Relaxed structures: RuCo6Ag3

A uniaxial stress strained RuCo6Ag3 along [1-100]. Positive strain is tensile. Indices refer to the conventional cell of the ordered crystal (P3m1). The atoms and the rest of the lattice relaxed, so that the only stress is the imposed one.

RuCo6Ag3 (P3m1), spin-polarized, relaxed in HSE06 (doubtful):
{"group": "P3m1", "cell": {"a": 2.764, "c": 21.701}, "sites": [["Ag", "1b", "1/3", "2/3", 0.0601], ["Ag", "1b", "1/3", "2/3", 0.6432], ["Ag", "1c", "2/3", "1/3", 0.9435], ["Co", "1b", "1/3", "2/3", 0.45], ["Co", "1b", "1/3", "2/3", 0.8355], ["Co", "1c", "2/3", "1/3", 0.1682], ["Co", "1c", "2/3", "1/3", 0.3531], ["Co", "1c", "2/3", "1/3", 0.5357], ["Co", "1c", "2/3", "1/3", 0.7508], ["Ru", "1b", "1/3", "2/3", 0.26]]}

RuCo6Ag3 (P3m1), +1.2% uniaxial strain along [1-100], spin-polarized, relaxed in PBEsol:
{"group": "Cm", "cell": {"a": 4.609, "b": 2.617, "c": 21.132, "beta": 90.02}, "sites": [["Ag", "2a", 0.1636, 0.5, 0.3582], ["Ag", "2a", 0.1649, 0.5, 0.9381], ["Ag", "2a", 0.3363, 0, 0.0571], ["Co", "2a", 0.1642, 0.5, 0.5527], ["Co", "2a", 0.1649, 0.5, 0.1647], ["Co", "2a", 0.3339, 0, 0.2504], ["Co", "2a", 0.3342, 0, 0.4656], ["Co", "2a", 0.3352, 0, 0.6436], ["Co", "2a", 0.3359, 0, 0.831], ["Ru", "2a", 0.1668, 0.5, 0.7385]]}

RuCo6Ag3 (P3m1), +1.2% uniaxial strain along [1-100], spin-polarized, relaxed in HSE06 (doubtful):
{"group": "Cm", "cell": {"a": 4.845, "b": 2.747, "c": 21.651, "beta": 90.17}, "sites": [["Ag", "2a", 0.1645, 0.5, 0.3568], ["Ag", "2a", 0.1662, 0.5, 0.94], ["Ag", "2a", 0.3321, 0, 0.0564], ["Co", "2a", 0.1602, 0.5, 0.1644], ["Co", "2a", 0.1672, 0.5, 0.5501], ["Co", "2a", 0.3329, 0, 0.249], ["Co", "2a", 0.3359, 0, 0.6471], ["Co", "2a", 0.337, 0, 0.4643], ["Co", "2a", 0.3378, 0, 0.8318], ["Ru", "2a", 0.1661, 0.5, 0.7402]]}

RuCo6Ag3 (P3m1), +2.4% uniaxial strain along [1-100], spin-polarized, relaxed in PBEsol:
{"group": "Cm", "cell": {"a": 4.664, "b": 2.606, "c": 21.075, "beta": 90.03}, "sites": [["Ag", "2a", 0.1609, 0.5, 0.3582], ["Ag", "2a", 0.163, 0.5, 0.9381], ["Ag", "2a", 0.3391, 0, 0.0571], ["Co", "2a", 0.162, 0.5, 0.5527], ["Co", "2a", 0.1636, 0.5, 0.1648], ["Co", "2a", 0.3348, 0, 0.2504], ["Co", "2a", 0.335, 0, 0.4656], ["Co", "2a", 0.3369, 0, 0.6436], ["Co", "2a", 0.338, 0, 0.831], ["Ru", "2a", 0.1667, 0.5, 0.7385]]}

RuCo6Ag3 (P3m1), +2.4% uniaxial strain along [1-100], spin-polarized, relaxed in HSE06 (doubtful):
{"group": "Cm", "cell": {"a": 4.902, "b": 2.735, "c": 21.586, "beta": 90.26}, "sites": [["Ag", "2a", 0.1627, 0.5, 0.3567], ["Ag", "2a", 0.165, 0.5, 0.9402], ["Ag", "2a", 0.3329, 0, 0.0564], ["Co", "2a", 0.1562, 0.5, 0.1641], ["Co", "2a", 0.1668, 0.5, 0.5503], ["Co", "2a", 0.3335, 0, 0.2488], ["Co", "2a", 0.338, 0, 0.6469], ["Co", "2a", 0.3394, 0, 0.4643], ["Co", "2a", 0.3416, 0, 0.832], ["Ru", "2a", 0.1639, 0.5, 0.7404]]}

RuCo6Ag3 (P3m1), +3.6% uniaxial strain along [1-100], spin-polarized, relaxed in PBEsol:
{"group": "Cm", "cell": {"a": 4.718, "b": 2.596, "c": 21.015, "beta": 90.05}, "sites": [["Ag", "2a", 0.1582, 0.5, 0.3582], ["Ag", "2a", 0.1613, 0.5, 0.9381], ["Ag", "2a", 0.3415, 0, 0.0571], ["Co", "2a", 0.1599, 0.5, 0.5527], ["Co", "2a", 0.1627, 0.5, 0.1648], ["Co", "2a", 0.3358, 0, 0.4656], ["Co", "2a", 0.3359, 0, 0.2504], ["Co", "2a", 0.3385, 0, 0.6435], ["Co", "2a", 0.3399, 0, 0.831], ["Ru", "2a", 0.1664, 0.5, 0.7385]]}

RuCo6Ag3 (P3m1), +3.6% uniaxial strain along [1-100], spin-polarized, relaxed in HSE06 (doubtful):
{"group": "Cm", "cell": {"a": 4.96, "b": 2.726, "c": 21.52, "beta": 90.22}, "sites": [["Ag", "2a", 0.1617, 0.5, 0.9402], ["Ag", "2a", 0.1629, 0.5, 0.3566], ["Ag", "2a", 0.3357, 0, 0.0564], ["Co", "2a", 0.1568, 0.5, 0.1641], ["Co", "2a", 0.1654, 0.5, 0.5503], ["Co", "2a", 0.3371, 0, 0.2488], ["Co", "2a", 0.3377, 0, 0.6468], ["Co", "2a", 0.3412, 0, 0.8322], ["Co", "2a", 0.3414, 0, 0.4642], ["Ru", "2a", 0.1601, 0.5, 0.7404]]}

RuCo6Ag3 (P3m1), +3.6% uniaxial strain along [1-100], other dimensions held, spin-polarized, relaxed in PBEsol:
{"group": "Cm", "cell": {"a": 4.718, "b": 2.63, "c": 21.184, "beta": 90.0}, "sites": [["Ag", "2a", 0.1607, 0.5, 0.3585], ["Ag", "2a", 0.1623, 0.5, 0.9375], ["Ag", "2a", 0.3394, 0, 0.0573], ["Co", "2a", 0.1618, 0.5, 0.5529], ["Co", "2a", 0.1636, 0.5, 0.1652], ["Co", "2a", 0.3349, 0, 0.2504], ["Co", "2a", 0.3353, 0, 0.4663], ["Co", "2a", 0.3374, 0, 0.6437], ["Co", "2a", 0.3379, 0, 0.8301], ["Ru", "2a", 0.1667, 0.5, 0.7382]]}

RuCo6Ag3 (P3m1), +3.6% uniaxial strain along [1-100], other dimensions held, spin-polarized, relaxed in HSE06 (doubtful):
{"group": "Cm", "cell": {"a": 4.96, "b": 2.764, "c": 21.702, "beta": 90.0}, "sites": [["Ag", "2a", 0.1627, 0.5, 0.9397], ["Ag", "2a", 0.1643, 0.5, 0.3569], ["Ag", "2a", 0.3348, 0, 0.0563], ["Co", "2a", 0.1589, 0.5, 0.1644], ["Co", "2a", 0.1664, 0.5, 0.5506], ["Co", "2a", 0.3355, 0, 0.2488], ["Co", "2a", 0.3363, 0, 0.6473], ["Co", "2a", 0.338, 0, 0.831], ["Co", "2a", 0.3403, 0, 0.4648], ["Ru", "2a", 0.1627, 0.5, 0.7402]]}
